Relaxed structures from a DFT study of Ce on Si's site in Si (Fd-3m)

They can include metastable forms and reference structures, such as a clean host or a free molecule. Learned potentials proposed many of the starting structures, and made any amorphous part.

A periodic cell (CeSi127, charge -1, atomic moments summing to 0.9 μB), relaxed in r2SCAN:
128
Lattice="10.8887 -10.8887 0 10.8887 0 10.8887 0 -10.8887 10.8887" pbc="T T T"
Si 10.03 -8.697 2.009
Si 7.442 -6.068 2.049
Si 4.739 -3.368 2.043
Si 2.906 -1.54 2.882
Si 8.828 -10.156 3.391
Si 6.124 -7.478 3.411
Si 3.417 -4.766 3.415
Si 11.542 -12.988 3.468
Si 10.205 -11.525 4.744
Si 7.476 -8.839 4.777
Si 12.903 -8.837 4.755
Si 4.767 -6.128 4.771
Si 10.213 -6.119 4.776
Si 2.067 -3.423 4.803
Si 7.505 -3.398 4.779
Si 4.843 -0.703 4.853
Si 8.853 -12.916 6.106
Si 6.124 -10.199 6.127
Si 11.574 -10.206 6.14
Si 3.402 -7.48 6.136
Si 8.848 -7.482 6.134
Si 6.132 -4.763 6.135
Si 11.581 -15.664 6.159
Si 14.309 -12.94 6.169
Si 10.212 -14.275 7.474
Si 7.492 -11.562 7.478
Si 12.94 -11.568 7.501
Si 4.769 -8.845 7.477
Si 10.21 -8.841 7.494
Si 15.65 -8.84 7.482
Si 2.039 -6.133 7.51
Si 7.492 -6.121 7.499
Si 12.931 -6.122 7.482
Si 4.781 -3.41 7.519
Si 10.22 -3.392 7.49
Si 7.542 -0.662 7.55
Si 8.841 -15.624 8.836
Si 6.123 -12.919 8.841
Si 3.399 -10.17 8.832
Si 11.568 -18.375 8.855
Si 14.298 -15.664 8.868
Si 11.571 -12.928 8.854
Si 17.035 -12.928 8.868
Si 8.847 -10.206 8.854
Si 14.299 -10.202 8.857
Si 6.124 -7.486 8.852
Si 11.572 -7.478 8.854
Si 8.853 -4.751 8.855
Si 10.199 -16.99 10.188
Si 7.477 -14.28 10.207
Si 12.932 -14.292 10.212
Si 10.21 -11.565 10.212
Si 15.663 -11.564 10.214
Si 4.765 -11.532 10.179
Si 1.981 -8.89 10.173
Si 7.486 -8.844 10.214
Si 12.934 -8.84 10.21
Si 18.366 -8.835 10.192
Si 4.769 -6.135 10.228
Si 10.213 -6.115 10.214
Si 15.654 -6.112 10.208
Si 7.505 -3.393 10.232
Si 12.906 -3.4 10.179
Si 10.332 -0.593 10.282
Si 14.256 -18.406 11.517
Si 8.751 -18.27 11.534
Si 3.4 -12.922 11.499
Si 19.778 -12.889 11.526
Si 11.564 -15.652 11.57
Si 17.022 -15.652 11.57
Si 6.1 -15.621 11.571
Si 8.845 -12.927 11.573
Si 14.295 -12.927 11.571
Si 6.129 -10.215 11.579
Si 11.573 -10.204 11.576
Si 17.021 -10.197 11.573
Si 8.851 -7.482 11.574
Si 14.295 -7.477 11.572
Si 11.582 -4.76 11.578
Ce 12.096 -21.378 12.446
Si 12.927 -17.032 12.912
Si 10.207 -14.288 12.932
Si 15.658 -14.292 12.926
Si 7.49 -11.574 12.945
Si 12.934 -11.566 12.934
Si 18.396 -11.563 12.914
Si 4.752 -8.846 12.913
Si 10.21 -8.843 12.935
Si 15.656 -8.838 12.931
Si 7.487 -6.125 12.936
Si 12.942 -6.122 12.941
Si 10.201 -3.392 12.91
Si 11.52 -18.369 14.266
Si 17.006 -18.381 14.296
Si 14.282 -15.657 14.277
Si 8.852 -15.646 14.304
Si 19.745 -15.649 14.296
Si 6.138 -12.942 14.31
Si 11.569 -12.927 14.295
Si 17.022 -12.918 14.278
Si 8.85 -10.206 14.301
Si 14.295 -10.2 14.294
Si 11.573 -7.481 14.299
Si 14.401 -21.081 14.421
Si 15.649 -17.006 15.643
Si 12.932 -14.294 15.648
Si 18.376 -14.282 15.641
Si 15.659 -11.564 15.647
Si 10.213 -11.565 15.661
Si 7.486 -8.847 15.661
Si 12.933 -8.842 15.659
Si 10.218 -6.117 15.662
Si 14.287 -18.369 17.003
Si 19.738 -18.37 17.016
Si 11.566 -15.646 17.019
Si 17.013 -15.644 17.008
Si 8.854 -12.919 17.034
Si 14.289 -12.923 17.008
Si 11.574 -10.203 17.024
Si 17.07 -21.093 17.086
Si 18.373 -17.003 18.369
Si 15.65 -14.284 18.368
Si 12.935 -11.57 18.381
Si 10.206 -8.841 18.382
Si 17.001 -18.363 19.728
Si 14.29 -15.647 19.734
Si 11.54 -12.904 19.749
Si 19.799 -21.099 19.803

A periodic cell (CeSi127, atomic moments summing to 1.3 μB), relaxed in r2SCAN:
128
Lattice="10.8887 -10.8887 0 10.8887 0 10.8887 0 -10.8887 10.8887" pbc="T T T"
Ce 11.849 -10.421 1.692
Si 4.751 -3.387 2.041
Si 9.905 -8.548 2.132
Si 7.431 -6.068 2.052
Si 2.76 -1.399 2.69
Si 8.8 -10.174 3.408
Si 6.118 -7.479 3.411
Si 3.4 -4.765 3.41
Si 11.541 -13.033 3.485
Si 10.21 -11.539 4.755
Si 7.462 -8.837 4.799
Si 12.902 -8.849 4.758
Si 4.757 -6.124 4.776
Si 10.197 -6.101 4.803
Si 2.049 -3.46 4.837
Si 7.488 -3.394 4.779
Si 4.832 -0.691 4.849
Si 8.84 -12.921 6.112
Si 6.105 -10.199 6.143
Si 11.569 -10.208 6.146
Si 3.392 -7.478 6.143
Si 8.838 -7.479 6.145
Si 6.12 -4.758 6.133
Si 11.563 -15.692 6.184
Si 14.295 -12.935 6.156
Si 10.203 -14.277 7.483
Si 7.486 -11.559 7.482
Si 12.931 -11.571 7.506
Si 4.75 -8.843 7.496
Si 10.202 -8.84 7.501
Si 15.637 -8.843 7.485
Si 2.028 -6.155 7.539
Si 7.477 -6.115 7.504
Si 12.921 -6.124 7.484
Si 4.768 -3.407 7.513
Si 10.206 -3.384 7.503
Si 7.523 -0.665 7.548
Si 8.834 -15.628 8.84
Si 6.126 -12.921 8.845
Si 11.578 -18.415 8.899
Si 14.288 -15.66 8.867
Si 11.561 -12.929 8.859
Si 17.021 -12.928 8.867
Si 3.375 -10.171 8.857
Si 8.844 -10.209 8.858
Si 14.289 -10.201 8.86
Si 6.114 -7.484 8.857
Si 11.57 -7.482 8.859
Si 8.844 -4.752 8.858
Si 10.21 -16.986 10.184
Si 7.477 -14.279 10.215
Si 12.928 -14.29 10.217
Si 10.205 -11.567 10.222
Si 15.65 -11.567 10.217
Si 4.773 -11.526 10.178
Si 7.484 -8.841 10.215
Si 12.926 -8.844 10.222
Si 18.346 -8.848 10.185
Si 4.761 -6.127 10.232
Si 10.203 -6.12 10.216
Si 15.641 -6.115 10.217
Si 7.484 -3.403 10.233
Si 12.888 -3.409 10.178
Si 1.973 -8.936 10.265
Si 10.305 -0.603 10.298
Si 14.255 -18.399 11.534
Si 8.716 -18.244 11.487
Si 3.435 -12.962 11.464
Si 19.755 -12.898 11.535
Si 17.012 -15.655 11.583
Si 6.101 -15.627 11.57
Si 11.556 -15.644 11.575
Si 8.842 -12.927 11.581
Si 14.285 -12.925 11.578
Si 6.13 -10.209 11.581
Si 11.566 -10.206 11.585
Si 17.003 -10.195 11.576
Si 8.848 -7.485 11.58
Si 14.286 -7.479 11.58
Si 11.57 -4.766 11.581
Si 12.926 -17.017 12.915
Si 10.204 -14.284 12.943
Si 15.646 -14.29 12.934
Si 7.491 -11.564 12.946
Si 12.927 -11.567 12.944
Si 18.373 -11.569 12.915
Si 4.765 -8.827 12.916
Si 10.205 -8.844 12.945
Si 15.644 -8.842 12.942
Si 7.486 -6.128 12.942
Si 12.925 -6.128 12.946
Si 10.183 -3.406 12.915
Si 17.014 -18.376 14.307
Si 11.531 -18.33 14.3
Si 14.278 -15.652 14.292
Si 19.734 -15.655 14.307
Si 8.841 -15.644 14.302
Si 6.129 -12.928 14.301
Si 11.563 -12.925 14.307
Si 17.008 -12.92 14.292
Si 8.847 -10.205 14.311
Si 14.284 -10.201 14.306
Si 11.565 -7.485 14.31
Si 14.405 -21.076 14.389
Si 15.647 -17.005 15.65
Si 18.364 -14.287 15.649
Si 12.924 -14.29 15.662
Si 10.207 -11.563 15.672
Si 15.647 -11.565 15.662
Si 7.488 -8.846 15.674
Si 12.925 -8.844 15.671
Si 10.206 -6.127 15.674
Si 14.282 -18.368 17.003
Si 19.734 -18.373 17.035
Si 11.559 -15.631 17.037
Si 17.005 -15.645 17.02
Si 8.841 -12.917 17.036
Si 14.282 -12.923 17.023
Si 11.564 -10.202 17.037
Si 17.06 -21.089 17.082
Si 18.364 -17.005 18.379
Si 15.644 -14.283 18.38
Si 12.925 -11.566 18.393
Si 10.203 -8.845 18.403
Si 16.987 -18.362 19.73
Si 14.283 -15.653 19.735
Si 19.785 -21.108 19.802
Si 11.529 -12.893 19.758

A periodic cell (CeSi127, charge -1, atomic moments summing to 0.9 μB), relaxed in r2SCAN:
128
Lattice="10.8887 -10.8887 0 10.8887 0 10.8887 0 -10.8887 10.8887" pbc="T T T"
Si 10.046 -8.712 1.984
Si 7.446 -6.074 2.042
Si 4.744 -3.375 2.045
Si 2.908 -1.533 2.884
Si 8.838 -10.156 3.377
Si 6.13 -7.476 3.405
Si 3.406 -4.764 3.405
Si 11.541 -12.995 3.45
Si 10.206 -11.535 4.744
Si 7.484 -8.845 4.773
Si 12.909 -8.838 4.751
Si 4.763 -6.124 4.769
Si 10.214 -6.121 4.779
Si 2.052 -3.428 4.797
Si 7.502 -3.399 4.775
Si 4.848 -0.703 4.85
Si 8.851 -12.916 6.107
Si 14.302 -12.94 6.146
Si 6.126 -10.198 6.12
Si 11.577 -10.21 6.132
Si 3.401 -7.476 6.135
Si 8.845 -7.482 6.132
Si 6.126 -4.758 6.13
Si 11.573 -15.671 6.157
Si 10.208 -14.28 7.475
Si 7.487 -11.563 7.479
Si 12.941 -11.572 7.498
Si 4.775 -8.843 7.473
Si 10.211 -8.843 7.49
Si 15.651 -8.842 7.48
Si 2.035 -6.132 7.511
Si 7.489 -6.116 7.497
Si 12.933 -6.12 7.485
Si 4.772 -3.404 7.513
Si 10.22 -3.389 7.494
Si 7.542 -0.662 7.552
Si 8.84 -15.627 8.835
Si 6.122 -12.919 8.845
Si 11.569 -12.929 8.848
Si 3.404 -10.168 8.828
Si 8.848 -10.207 8.849
Si 6.124 -7.483 8.849
Si 11.568 -18.374 8.854
Si 14.296 -15.661 8.863
Si 17.03 -12.925 8.862
Si 14.297 -10.201 8.851
Si 11.573 -7.481 8.851
Si 8.851 -4.749 8.852
Si 10.2 -16.991 10.191
Si 7.478 -14.284 10.209
Si 12.932 -14.29 10.213
Si 10.21 -11.567 10.213
Si 15.66 -11.562 10.214
Si 4.76 -11.535 10.186
Si 1.997 -8.878 10.173
Si 7.486 -8.844 10.213
Si 12.936 -8.841 10.213
Si 18.368 -8.838 10.192
Si 4.768 -6.131 10.229
Si 10.211 -6.116 10.213
Si 15.656 -6.111 10.211
Si 7.492 -3.399 10.229
Si 12.907 -3.392 10.189
Si 10.319 -0.604 10.321
Si 14.259 -18.4 11.528
Si 8.754 -18.274 11.53
Si 3.411 -12.932 11.507
Si 19.761 -12.901 11.539
Si 11.564 -15.65 11.567
Si 17.019 -15.654 11.576
Si 6.105 -15.623 11.573
Si 8.845 -12.928 11.57
Si 14.293 -12.924 11.57
Si 6.128 -10.21 11.577
Si 11.571 -10.202 11.574
Si 17.021 -10.197 11.571
Si 8.85 -7.482 11.573
Si 14.297 -7.476 11.571
Si 11.576 -4.758 11.577
Ce 12.156 -21.365 12.454
Si 12.922 -17.029 12.916
Si 10.208 -14.288 12.934
Si 15.653 -14.291 12.931
Si 7.496 -11.568 12.941
Si 12.933 -11.564 12.936
Si 18.39 -11.565 12.921
Si 4.762 -8.834 12.921
Si 10.21 -8.841 12.939
Si 15.657 -8.839 12.933
Si 7.489 -6.126 12.942
Si 12.935 -6.126 12.939
Si 10.19 -3.401 12.918
Si 11.513 -18.372 14.257
Si 17.014 -18.377 14.296
Si 8.851 -15.652 14.296
Si 14.281 -15.657 14.279
Si 19.743 -15.653 14.296
Si 6.142 -12.934 14.297
Si 11.568 -12.924 14.295
Si 17.017 -12.918 14.282
Si 8.85 -10.202 14.3
Si 14.293 -10.198 14.295
Si 11.57 -7.48 14.299
Si 14.426 -21.073 14.418
Si 15.65 -17.006 15.645
Si 18.375 -14.285 15.644
Si 12.931 -14.291 15.651
Si 10.211 -11.562 15.664
Si 15.654 -11.565 15.653
Si 7.489 -8.845 15.667
Si 12.931 -8.841 15.662
Si 10.213 -6.121 15.668
Si 14.286 -18.37 17.001
Si 19.74 -18.373 17.019
Si 11.567 -15.642 17.02
Si 17.012 -15.644 17.01
Si 8.851 -12.919 17.032
Si 14.284 -12.921 17.014
Si 11.573 -10.202 17.026
Si 17.077 -21.091 17.081
Si 18.373 -17.006 18.371
Si 15.648 -14.283 18.373
Si 12.929 -11.568 18.391
Si 10.205 -8.846 18.39
Si 17.001 -18.364 19.727
Si 14.288 -15.644 19.738
Si 19.805 -21.109 19.81
Si 11.532 -12.895 19.759

A periodic cell (CeSi127, charge +1, atomic moments summing to 0.9 μB), relaxed in r2SCAN:
128
Lattice="10.8887 -10.8887 0 10.8887 0 10.8887 0 -10.8887 10.8887" pbc="T T T"
Ce 11.591 -10.256 1.706
Si 7.446 -6.087 2.055
Si 4.786 -3.425 2.051
Si 9.738 -8.381 2.326
Si 2.569 -1.208 2.422
Si 6.111 -7.481 3.411
Si 3.403 -4.774 3.408
Si 11.582 -13.03 3.478
Si 8.759 -10.189 3.454
Si 10.232 -11.538 4.756
Si 12.899 -8.871 4.755
Si 7.432 -8.824 4.832
Si 4.759 -6.125 4.783
Si 10.183 -6.075 4.827
Si 2.065 -3.466 4.845
Si 7.487 -3.398 4.782
Si 4.824 -0.703 4.84
Si 8.849 -12.924 6.101
Si 3.395 -7.489 6.139
Si 6.125 -4.763 6.136
Si 11.563 -15.694 6.175
Si 14.301 -12.939 6.161
Si 6.086 -10.209 6.164
Si 11.568 -10.206 6.157
Si 8.836 -7.475 6.156
Si 10.209 -14.277 7.478
Si 7.495 -11.563 7.477
Si 12.935 -11.574 7.507
Si 4.739 -8.842 7.52
Si 10.2 -8.839 7.507
Si 15.636 -8.849 7.477
Si 2.042 -6.152 7.528
Si 7.476 -6.114 7.516
Si 12.923 -6.133 7.477
Si 4.774 -3.412 7.516
Si 10.203 -3.382 7.516
Si 7.51 -0.681 7.524
Si 8.838 -15.632 8.831
Si 6.137 -12.932 8.832
Si 11.585 -18.412 8.883
Si 14.291 -15.66 8.867
Si 11.56 -12.927 8.858
Si 17.022 -12.929 8.868
Si 3.363 -10.182 8.877
Si 8.846 -10.213 8.858
Si 14.286 -10.198 8.858
Si 6.116 -7.484 8.867
Si 11.574 -7.485 8.857
Si 8.846 -4.754 8.867
Si 10.226 -16.982 10.172
Si 7.485 -14.286 10.213
Si 12.928 -14.288 10.214
Si 10.205 -11.568 10.224
Si 15.648 -11.566 10.213
Si 4.788 -11.54 10.172
Si 18.34 -8.865 10.172
Si 7.486 -8.846 10.216
Si 12.927 -8.844 10.225
Si 4.764 -6.123 10.234
Si 10.21 -6.124 10.216
Si 15.646 -6.124 10.212
Si 7.485 -3.402 10.235
Si 12.9 -3.427 10.17
Si 1.96 -8.926 10.284
Si 10.283 -0.599 10.272
Si 8.723 -18.252 11.446
Si 3.5 -13.03 11.444
Si 14.264 -18.399 11.543
Si 19.761 -12.899 11.542
Si 17.013 -15.651 11.591
Si 6.118 -15.647 11.563
Si 11.558 -15.641 11.573
Si 8.843 -12.932 11.579
Si 14.282 -12.92 11.574
Si 6.131 -10.215 11.576
Si 11.566 -10.207 11.582
Si 17 -10.197 11.574
Si 8.851 -7.488 11.574
Si 14.292 -7.482 11.579
Si 11.576 -4.768 11.576
Si 12.932 -17.008 12.911
Si 10.208 -14.283 12.942
Si 15.642 -14.282 12.932
Si 7.493 -11.565 12.941
Si 12.926 -11.566 12.944
Si 18.369 -11.57 12.912
Si 4.766 -8.84 12.914
Si 10.207 -8.845 12.941
Si 15.644 -8.846 12.943
Si 7.492 -6.129 12.937
Si 12.926 -6.13 12.941
Si 10.202 -3.401 12.914
Si 17.012 -18.377 14.298
Si 11.55 -18.29 14.337
Si 8.841 -15.639 14.297
Si 14.283 -15.649 14.292
Si 19.739 -15.648 14.298
Si 6.136 -12.931 14.296
Si 11.567 -12.926 14.305
Si 17.009 -12.922 14.291
Si 8.85 -10.206 14.304
Si 14.285 -10.205 14.305
Si 11.567 -7.487 14.304
Si 14.388 -21.107 14.361
Si 15.648 -17.01 15.643
Si 18.369 -14.287 15.643
Si 12.928 -14.289 15.661
Si 10.212 -11.563 15.667
Si 15.648 -11.567 15.66
Si 7.487 -8.846 15.662
Si 12.923 -8.849 15.667
Si 10.207 -6.125 15.662
Si 14.284 -18.376 16.99
Si 19.735 -18.374 17.021
Si 11.569 -15.619 17.049
Si 17.01 -15.65 17.009
Si 8.851 -12.922 17.027
Si 14.285 -12.924 17.02
Si 11.568 -10.206 17.035
Si 17.052 -21.091 17.06
Si 18.369 -17.009 18.37
Si 15.651 -14.289 18.369
Si 12.93 -11.57 18.393
Si 10.204 -8.842 18.391
Si 16.991 -18.365 19.718
Si 14.294 -15.664 19.72
Si 19.768 -21.11 19.766
Si 11.542 -12.894 19.761

A periodic cell (CeSi127, atomic moments summing to 1.4 μB), relaxed in r2SCAN:
128
Lattice="10.8887 -10.8887 0 10.8887 0 10.8887 0 -10.8887 10.8887" pbc="T T T"
Ce 11.52 -10.185 1.698
Si 7.492 -6.132 2.017
Si 4.773 -3.413 2.017
Si 2.565 -1.203 2.448
Si 9.623 -8.257 2.523
Si 6.13 -7.489 3.397
Si 3.402 -4.761 3.397
Si 11.56 -13.014 3.457
Si 8.76 -10.226 3.461
Si 7.485 -3.406 4.749
Si 10.224 -11.555 4.76
Si 12.917 -8.865 4.756
Si 7.437 -8.848 4.815
Si 4.767 -6.124 4.751
Si 10.21 -6.079 4.812
Si 2.044 -3.448 4.813
Si 4.809 -0.681 4.81
Si 8.845 -12.935 6.102
Si 14.295 -12.931 6.134
Si 11.57 -10.209 6.141
Si 3.405 -7.487 6.119
Si 8.847 -7.485 6.132
Si 6.127 -4.765 6.119
Si 11.569 -15.688 6.159
Si 6.088 -10.211 6.165
Si 10.21 -14.286 7.472
Si 7.493 -11.57 7.473
Si 12.937 -11.573 7.492
Si 4.734 -8.847 7.507
Si 10.206 -8.843 7.491
Si 15.648 -8.847 7.47
Si 2.045 -6.153 7.501
Si 7.485 -6.123 7.487
Si 12.931 -6.133 7.47
Si 4.768 -3.407 7.487
Si 10.207 -3.374 7.503
Si 7.514 -0.685 7.498
Si 14.294 -15.661 8.847
Si 8.844 -15.643 8.829
Si 6.135 -12.936 8.83
Si 11.568 -12.932 8.846
Si 17.023 -12.933 8.846
Si 8.846 -10.212 8.846
Si 14.296 -10.205 8.846
Si 6.118 -7.485 8.848
Si 11.573 -7.484 8.846
Si 8.846 -4.757 8.847
Si 11.597 -18.412 8.86
Si 3.36 -10.182 8.868
Si 10.241 -16.995 10.155
Si 7.485 -14.294 10.202
Si 12.933 -14.294 10.2
Si 10.209 -11.57 10.204
Si 15.657 -11.571 10.2
Si 4.782 -11.541 10.159
Si 18.358 -8.879 10.154
Si 7.484 -8.846 10.2
Si 12.931 -8.848 10.203
Si 4.764 -6.126 10.214
Si 10.207 -6.122 10.201
Si 15.656 -6.125 10.201
Si 7.488 -3.402 10.214
Si 12.904 -3.424 10.156
Si 1.947 -8.932 10.261
Si 10.296 -0.592 10.25
Si 8.795 -18.322 11.436
Si 3.472 -13.002 11.443
Si 14.261 -18.404 11.505
Si 19.768 -12.9 11.505
Si 6.131 -15.66 11.564
Si 17.015 -15.652 11.563
Si 11.566 -15.649 11.563
Si 8.846 -12.933 11.563
Si 14.292 -12.93 11.562
Si 6.129 -10.214 11.563
Si 11.57 -10.209 11.568
Si 17.011 -10.204 11.562
Si 8.848 -7.487 11.562
Si 14.294 -7.486 11.563
Si 11.576 -4.768 11.562
Si 12.949 -17.013 12.893
Si 10.206 -14.291 12.925
Si 15.655 -14.29 12.921
Si 7.487 -11.573 12.925
Si 12.933 -11.571 12.924
Si 18.379 -11.583 12.892
Si 4.76 -8.835 12.891
Si 10.207 -8.846 12.924
Si 15.652 -8.846 12.925
Si 7.487 -6.126 12.921
Si 12.934 -6.127 12.925
Si 10.198 -3.398 12.891
Si 14.374 -21.087 14.341
Si 17.013 -18.383 14.282
Si 11.592 -18.289 14.345
Si 8.85 -15.66 14.284
Si 19.745 -15.652 14.282
Si 14.286 -15.649 14.284
Si 6.119 -12.93 14.284
Si 11.568 -12.931 14.287
Si 17.015 -12.922 14.283
Si 8.848 -10.21 14.287
Si 14.292 -10.208 14.287
Si 11.571 -7.487 14.287
Si 15.655 -17.012 15.63
Si 12.928 -14.289 15.65
Si 18.374 -14.293 15.63
Si 10.21 -11.568 15.647
Si 15.651 -11.566 15.649
Si 7.488 -8.85 15.647
Si 12.93 -8.849 15.647
Si 10.212 -6.127 15.648
Si 17.048 -21.097 17.047
Si 14.295 -18.373 16.988
Si 19.74 -18.379 17.008
Si 17.014 -15.653 17
Si 8.847 -12.933 17.004
Si 14.288 -12.926 17.011
Si 11.57 -10.209 17.013
Si 11.571 -15.617 17.051
Si 18.376 -17.014 18.358
Si 15.653 -14.293 18.359
Si 12.93 -11.567 18.377
Si 10.21 -8.848 18.374
Si 19.773 -21.126 19.745
Si 17.005 -18.371 19.717
Si 14.298 -15.667 19.716
Si 11.545 -12.893 19.751

A periodic cell (CeSi53, atomic moments summing to 1.3 μB), relaxed in r2SCAN:
54
Lattice="8.1665 -8.1665 0 8.1665 0 8.1665 0 -8.1665 8.1665" pbc="T T T"
Si 7.661 -6.249 1.889
Si 4.923 -3.528 2.004
Si 2.743 -1.487 2.827
Si 8.691 -10.16 3.34
Si 6.154 -7.412 3.311
Si 3.423 -4.76 3.356
Si 2.074 -3.298 4.633
Si 7.421 -8.781 4.729
Si 4.776 -6.122 4.706
Si 10.169 -6.083 4.737
Si 7.512 -3.386 4.739
Si 4.793 -0.658 4.754
Si 8.802 -12.783 5.964
Si 6.06 -10.17 6.085
Si 11.575 -10.184 6.112
Si 8.836 -7.475 6.093
Si 3.359 -7.399 6.08
Si 6.119 -4.75 6.083
Si 1.973 -5.926 7.272
Si 7.456 -11.518 7.418
Si 7.472 -6.112 7.444
Si 12.926 -6.081 7.445
Si 10.172 -3.372 7.45
Si 7.423 -0.562 7.442
Si 4.714 -8.797 7.459
Si 10.203 -8.827 7.451
Si 4.754 -3.407 7.453
Si 6.263 -13.026 8.796
Si 11.508 -12.912 8.765
Si 3.548 -10.37 8.82
Si 8.834 -10.191 8.803
Si 14.268 -10.165 8.756
Si 6.113 -7.476 8.817
Si 11.571 -7.46 8.802
Si 8.839 -4.758 8.813
Ce 1.589 -8.115 9.001
Si 4.704 -6.126 10.126
Si 7.429 -3.394 10.109
Si 10.181 -11.559 10.169
Si 7.482 -8.833 10.172
Si 12.937 -8.814 10.162
Si 10.21 -6.112 10.167
Si 8.805 -12.939 11.51
Si 14.228 -12.909 11.505
Si 11.539 -10.164 11.511
Si 8.835 -7.458 11.534
Si 11.573 -15.614 11.607
Si 6.143 -10.205 11.553
Si 7.456 -6.076 12.847
Si 12.882 -11.534 12.87
Si 10.189 -8.816 12.903
Si 14.273 -15.591 14.245
Si 11.548 -12.893 14.262
Si 8.796 -10.138 14.292

A periodic cell (CeSi127, charge -1, atomic moments summing to 0.9 μB), relaxed in r2SCAN:
128
Lattice="10.8887 -10.8887 0 10.8887 0 10.8887 0 -10.8887 10.8887" pbc="T T T"
Ce 11.951 -10.616 1.585
Si 10.034 -8.664 2.009
Si 7.427 -6.064 2.048
Si 4.715 -3.359 2.043
Si 2.905 -1.537 2.873
Si 8.834 -10.153 3.382
Si 6.12 -7.481 3.413
Si 3.41 -4.77 3.42
Si 11.551 -13.02 3.506
Si 10.205 -11.531 4.748
Si 7.476 -8.844 4.777
Si 12.89 -8.834 4.751
Si 4.759 -6.134 4.775
Si 10.202 -6.112 4.776
Si 2.06 -3.46 4.839
Si 7.492 -3.395 4.775
Si 4.806 -0.698 4.825
Si 8.845 -12.916 6.107
Si 6.116 -10.199 6.13
Si 11.569 -10.205 6.141
Si 3.393 -7.485 6.143
Si 8.842 -7.481 6.134
Si 6.123 -4.763 6.135
Si 11.566 -15.69 6.185
Si 14.301 -12.941 6.168
Si 10.2 -14.278 7.479
Si 7.485 -11.562 7.479
Si 12.931 -11.57 7.502
Si 4.754 -8.851 7.488
Si 10.203 -8.841 7.493
Si 15.638 -8.841 7.478
Si 2.026 -6.158 7.536
Si 7.482 -6.123 7.499
Si 12.923 -6.123 7.479
Si 4.772 -3.41 7.519
Si 10.207 -3.397 7.482
Si 7.514 -0.664 7.533
Si 8.831 -15.627 8.84
Si 6.118 -12.918 8.842
Si 11.567 -18.408 8.894
Si 14.29 -15.666 8.869
Si 11.563 -12.93 8.856
Si 17.027 -12.93 8.869
Si 3.379 -10.17 8.853
Si 8.841 -10.205 8.854
Si 14.29 -10.203 8.856
Si 6.113 -7.487 8.854
Si 11.566 -7.478 8.854
Si 8.845 -4.754 8.854
Si 10.193 -16.992 10.191
Si 7.466 -14.283 10.21
Si 12.925 -14.293 10.213
Si 10.201 -11.567 10.212
Si 15.655 -11.564 10.213
Si 4.758 -11.535 10.18
Si 1.959 -8.931 10.247
Si 7.477 -8.845 10.214
Si 12.927 -8.841 10.21
Si 18.354 -8.833 10.19
Si 4.759 -6.135 10.232
Si 10.205 -6.117 10.214
Si 15.644 -6.109 10.208
Si 7.497 -3.398 10.233
Si 12.895 -3.404 10.174
Si 10.293 -0.609 10.23
Si 14.252 -18.406 11.525
Si 8.735 -18.264 11.533
Si 3.381 -12.917 11.489
Si 19.771 -12.891 11.524
Si 11.557 -15.651 11.572
Si 17.014 -15.654 11.572
Si 6.082 -15.615 11.575
Si 8.835 -12.927 11.573
Si 14.288 -12.926 11.571
Si 6.12 -10.215 11.579
Si 11.564 -10.204 11.575
Si 17.014 -10.196 11.572
Si 8.844 -7.484 11.574
Si 14.288 -7.478 11.572
Si 11.576 -4.762 11.578
Si 12.925 -17.026 12.913
Si 10.199 -14.287 12.931
Si 15.652 -14.289 12.927
Si 7.479 -11.575 12.945
Si 12.927 -11.565 12.933
Si 18.393 -11.56 12.912
Si 4.75 -8.839 12.913
Si 10.202 -8.845 12.937
Si 15.65 -8.838 12.931
Si 7.484 -6.123 12.937
Si 12.935 -6.123 12.943
Si 10.204 -3.389 12.913
Si 11.517 -18.355 14.272
Si 17.005 -18.381 14.297
Si 14.278 -15.652 14.279
Si 8.84 -15.643 14.302
Si 19.742 -15.645 14.297
Si 6.123 -12.941 14.308
Si 11.562 -12.927 14.295
Si 17.018 -12.915 14.277
Si 8.84 -10.208 14.302
Si 14.289 -10.2 14.295
Si 11.566 -7.483 14.301
Si 14.367 -21.068 14.387
Si 15.643 -17.007 15.641
Si 12.924 -14.291 15.649
Si 18.369 -14.281 15.641
Si 15.653 -11.564 15.648
Si 10.206 -11.565 15.661
Si 7.478 -8.85 15.664
Si 12.926 -8.845 15.661
Si 10.208 -6.121 15.663
Si 14.278 -18.37 16.998
Si 19.73 -18.373 17.02
Si 11.558 -15.645 17.017
Si 17.005 -15.644 17.007
Si 8.842 -12.919 17.031
Si 14.283 -12.921 17.009
Si 11.565 -10.205 17.026
Si 17.04 -21.098 17.069
Si 18.363 -17.004 18.37
Si 15.645 -14.283 18.368
Si 12.929 -11.567 18.383
Si 10.202 -8.841 18.387
Si 16.987 -18.363 19.727
Si 14.282 -15.647 19.73
Si 11.533 -12.916 19.733
Si 19.767 -21.097 19.779
